Relaxed structures: W4Ag

In W4Ag, every Ag atom was replaced by Cu, Ru or Rh. Each began in the structure of W4Ag, and the atoms and the lattice relaxed within its symmetry.

W4Cu (I4/m), relaxed in PBEsol:
{"group": "I4/m", "cell": {"a": 6.887, "c": 3.17}, "sites": [["Cu", "2a", 0, 0, 0], ["W", "8h", 0.1045, 0.3001, 0.5]]}

W4Cu (I4/m), relaxed in r2SCAN+SOC:
{"group": "I4/m", "cell": {"a": 6.92, "c": 3.185}, "sites": [["Cu", "2a", 0, 0, 0], ["W", "8h", 0.1036, 0.3002, 0.5]]}

W4Ru (I4/m), relaxed in PBEsol:
{"group": "I4/m", "cell": {"a": 7.006, "c": 3.121}, "sites": [["Ru", "2a", 0, 0, 0], ["W", "8h", 0.1056, 0.3038, 0.5]]}

W4Ru (I4/m), relaxed in r2SCAN+SOC:
{"group": "I4/m", "cell": {"a": 7.047, "c": 3.128}, "sites": [["Ru", "2a", 0, 0, 0], ["W", "8h", 0.1051, 0.3037, 0.5]]}

W4Rh (I4/m), unstable to distortion according to a learned potential, relaxed in PBEsol:
{"group": "I4/m", "cell": {"a": 6.95, "c": 3.186}, "sites": [["Rh", "2a", 0, 0, 0], ["W", "8h", 0.1059, 0.3052, 0.5]]}

W4Rh (I4/m), unstable to distortion according to a learned potential, relaxed in r2SCAN+SOC:
{"group": "I4/m", "cell": {"a": 7.003, "c": 3.183}, "sites": [["Rh", "2a", 0, 0, 0], ["W", "8h", 0.1051, 0.3051, 0.5]]}

W4Rh (I4/m), held on the lattice of W4Ag, relaxed in r2SCAN:
{"group": "I4/m", "cell": {"a": 7.114, "c": 3.195}, "sites": [["Rh", "2a", 0, 0, 0], ["W", "8h", 0.1052, 0.3061, 0.5]]}

W4Rh (I4/m), held on the lattice of W4Ag, relaxed in PBEsol:
{"group": "I4/m", "cell": {"a": 7.073, "c": 3.183}, "sites": [["Rh", "2a", 0, 0, 0], ["W", "8h", 0.1058, 0.306, 0.5]]}

W4Rh (I4/m), held on the lattice of W4Ag, relaxed in r2SCAN+SOC:
{"group": "I4/m", "cell": {"a": 7.116, "c": 3.196}, "sites": [["Rh", "2a", 0, 0, 0], ["W", "8h", 0.105, 0.3059, 0.5]]}
